Relaxed structures: SrCa2Ir

Films of SrCa2Ir with (001) faces were cut to different thicknesses. Each has the bulk's composition, and bare surfaces. Indices refer to the conventional cell of the ordered crystal (Cmcm). The in-plane lattice was held at the bulk's, and all atoms relaxed.

SrCa2Ir (Cmcm), relaxed in PBEsol (our DFT code):
{"group": "Cmcm", "cell": {"a": 4.23, "b": 12.22, "c": 9.206}, "sites": [["Ca", "8f", 0, 0.3426, 0.5673], ["Ir", "4c", 0, 0.2476, 0.25], ["Sr", "4c", 0, 0.0716, 0.75]]}

SrCa2Ir (Cmcm), relaxed in LDA (SIESTA):
{"group": "Cmcm", "cell": {"a": 4.216, "b": 11.682, "c": 9.058}, "sites": [["Ca", "8f", 0, 0.3439, 0.5655], ["Ir", "4c", 0, 0.242, 0.25], ["Sr", "4c", 0, 0.0655, 0.75]]}

The (001) surface of SrCa2Ir (Cmcm), 4.6 Å film, relaxed in r2SCAN (our DFT code):
4
Lattice="6.624 0.0375 0 -1.3942 4.028 0 0 0 16.3637" pbc="T T F"
Ca 1.32 2.712 6.462
Ir 2.667 0.923 8.182
Sr 4.347 3.76 8.182
Ca 1.32 2.712 9.902

The (001) surface of SrCa2Ir (Cmcm), 4.6 Å film, relaxed in PBEsol (our DFT code):
4
Lattice="6.4655 -0.0001 0 -1.3836 3.9973 0 0 0 16.3637" pbc="T T F"
Ca 1.263 2.675 6.472
Ir 2.59 0.896 8.182
Sr 4.249 3.709 8.182
Ca 1.263 2.675 9.892

The (001) surface of SrCa2Ir (Cmcm), 4.6 Å film, relaxed in LDA (SIESTA):
4
Lattice="6.2077 -0.0822 0 -1.3792 3.9845 0 0 0 16.3637" pbc="T T F"
Ca 1.167 2.635 6.498
Ir 2.434 0.843 8.182
Sr 4.098 3.649 8.182
Ca 1.167 2.635 9.866

The (001) surface of SrCa2Ir (Cmcm), 9.2 Å film, relaxed in r2SCAN (our DFT code):
8
Lattice="6.624 0.0375 0 -1.3942 4.028 0 0 0 20.9664" pbc="T T F"
Ca 1.472 2.765 6.451
Sr 4.413 3.783 8.048
Ir 2.893 1.001 8.253
Ca 1.168 2.659 9.877
Ca 4.062 1.406 11.089
Ir 2.337 3.064 12.713
Sr 0.817 0.283 12.919
Ca 3.758 1.301 14.516

The (001) surface of SrCa2Ir (Cmcm), 9.2 Å film, relaxed in PBEsol (our DFT code):
8
Lattice="6.4655 -0.0001 0 -1.3836 3.9973 0 0 0 20.9664" pbc="T T F"
Ca 1.412 2.727 6.486
Sr 4.312 3.731 8.083
Ir 2.803 0.97 8.271
Ca 1.113 2.623 9.892
Ca 3.969 1.374 11.074
Ir 2.279 3.027 12.695
Sr 0.77 0.266 12.883
Ca 3.67 1.27 14.481

The (001) surface of SrCa2Ir (Cmcm), 9.2 Å film, relaxed in LDA (SIESTA):
8
Lattice="6.2077 -0.0822 0 -1.3792 3.9845 0 0 0 20.9664" pbc="T T F"
Ca 1.319 2.687 6.545
Sr 4.174 3.676 8.15
Ir 2.613 0.904 8.299
Ca 1.025 2.586 9.915
Ca 3.804 1.317 11.051
Ir 2.215 2.998 12.668
Sr 0.654 0.226 12.816
Ca 3.51 1.215 14.422

The (001) surface of SrCa2Ir (Cmcm), 13.8 Å film, relaxed in r2SCAN (our DFT code):
12
Lattice="6.624 0.0375 0 -1.3942 4.028 0 0 0 25.5692" pbc="T T F"
Ca 1.433 2.751 6.426
Sr 4.372 3.769 8.027
Ir 2.842 0.984 8.251
Ca 1.105 2.638 9.832
Ca 3.996 1.383 11.074
Sr 0.838 0.29 12.785
Ir 2.237 3.03 12.785
Ca 3.996 1.383 14.495
Ca 1.105 2.638 15.737
Ir 2.842 0.984 17.318
Sr 4.372 3.769 17.542
Ca 1.433 2.751 19.143

The (001) surface of SrCa2Ir (Cmcm), 13.8 Å film, relaxed in PBEsol (our DFT code):
12
Lattice="6.4655 -0.0001 0 -1.3836 3.9973 0 0 0 25.5692" pbc="T T F"
Ca 1.374 2.714 6.491
Sr 4.274 3.717 8.088
Ir 2.756 0.954 8.294
Ca 1.054 2.603 9.879
Ca 3.905 1.352 11.086
Sr 0.791 0.274 12.785
Ir 2.175 2.991 12.785
Ca 3.905 1.352 14.484
Ca 1.054 2.603 15.691
Ir 2.756 0.954 17.276
Sr 4.274 3.717 17.481
Ca 1.374 2.714 19.078

The (001) surface of SrCa2Ir (Cmcm), 13.8 Å film, relaxed in LDA (SIESTA):
12
Lattice="6.2077 -0.0822 0 -1.3792 3.9845 0 0 0 25.5692" pbc="T T F"
Ca 1.28 2.674 6.589
Sr 4.133 3.662 8.187
Ir 2.565 0.888 8.36
Ca 0.965 2.565 9.943
Ca 3.744 1.296 11.097
Sr 0.689 0.239 12.785
Ir 2.115 2.963 12.785
Ca 3.744 1.296 14.472
Ca 0.965 2.565 15.626
Ir 2.565 0.888 17.209
Sr 4.133 3.662 17.382
Ca 1.28 2.674 18.98

The (001) surface of SrCa2Ir (Cmcm), 18.4 Å film, relaxed in r2SCAN (our DFT code):
16
Lattice="6.624 0.0375 0 -1.3942 4.028 0 0 0 30.172" pbc="T T F"
Ca 1.472 2.765 6.397
Sr 4.412 3.783 7.997
Ir 2.881 0.997 8.225
Ca 1.141 2.65 9.798
Ca 4.027 1.394 11.046
Sr 0.872 0.302 12.756
Ir 2.275 3.043 12.785
Ca 4.051 1.402 14.447
Ca 1.179 2.663 15.725
Ir 2.954 1.023 17.387
Sr 4.357 3.764 17.416
Ca 1.202 2.671 19.126
Ca 4.089 1.415 20.374
Ir 2.348 3.068 21.947
Sr 0.817 0.283 22.175
Ca 3.757 1.301 23.775

The (001) surface of SrCa2Ir (Cmcm), 18.4 Å film, relaxed in PBEsol (our DFT code):
16
Lattice="6.4655 -0.0001 0 -1.3836 3.9973 0 0 0 30.172" pbc="T T F"
Ca 1.415 2.728 6.491
Sr 4.315 3.732 8.088
Ir 2.797 0.968 8.296
Ca 1.091 2.616 9.874
Ca 3.938 1.363 11.086
Sr 0.826 0.286 12.784
Ir 2.213 3.004 12.809
Ca 3.958 1.37 14.467
Ca 1.124 2.627 15.705
Ir 2.869 0.993 17.363
Sr 4.256 3.711 17.388
Ca 1.144 2.634 19.086
Ca 3.991 1.382 20.298
Ir 2.285 3.029 21.876
Sr 0.767 0.265 22.084
Ca 3.667 1.269 23.681

The (001) surface of SrCa2Ir (Cmcm), 18.4 Å film, relaxed in LDA (SIESTA):
16
Lattice="6.2077 -0.0822 0 -1.3792 3.9845 0 0 0 30.172" pbc="T T F"
Ca 1.332 2.692 6.628
Sr 4.186 3.68 8.226
Ir 2.617 0.906 8.401
Ca 1.011 2.581 9.977
Ca 3.784 1.31 11.138
Sr 0.725 0.251 12.815
Ir 2.155 2.977 12.849
Ca 3.8 1.315 14.497
Ca 1.029 2.587 15.675
Ir 2.673 0.925 17.323
Sr 4.103 3.651 17.357
Ca 1.044 2.592 19.034
Ca 3.817 1.321 20.195
Ir 2.212 2.996 21.771
Sr 0.643 0.223 21.946
Ca 3.497 1.21 23.544
